Relaxed structures: Ge3Si3N8

In Ge3Si3N8 at 10 GPa, every Si atom was replaced by Sn or Hf. Each began in the structure of Ge3Si3N8, and the atoms and the lattice relaxed at 10 GPa within its symmetry.

Ge3Si3N8 (P-6), at 10 GPa, relaxed in PBE (GPAW):
{"group": "P-6", "cell": {"a": 7.786, "c": 2.986}, "sites": [["Ge", "3k", 0.1655, 0.3981, 0.5], ["N", "1d", "1/3", "2/3", 0.5], ["N", "1e", "2/3", "1/3", 0], ["N", "3j", 0.0119, 0.3052, 0], ["N", "3k", 0.3504, 0.3143, 0.5], ["Si", "3j", 0.4143, 0.244, 0]]}

Ge3Sn3N8 (P-6), at 10 GPa, relaxed in PBE (GPAW):
{"group": "P-6", "cell": {"a": 8.222, "c": 3.202}, "sites": [["Ge", "3k", 0.1506, 0.4183, 0.5], ["N", "1d", "1/3", "2/3", 0.5], ["N", "1e", "2/3", "1/3", 0], ["N", "3j", 0.0138, 0.377, 0], ["N", "3k", 0.011, 0.7483, 0.5], ["Sn", "3j", 0.3968, 0.2606, 0]]}

Ge3Hf3N8 (P-6), at 10 GPa, relaxed in PBE (GPAW):
{"group": "P-6", "cell": {"a": 8.268, "c": 3.232}, "sites": [["Ge", "3k", 0.1453, 0.4228, 0.5], ["Hf", "3j", 0.4019, 0.2696, 0], ["N", "1d", "1/3", "2/3", 0.5], ["N", "1e", "2/3", "1/3", 0], ["N", "3j", 0.0065, 0.3781, 0], ["N", "3k", 0.0203, 0.7302, 0.5]]}
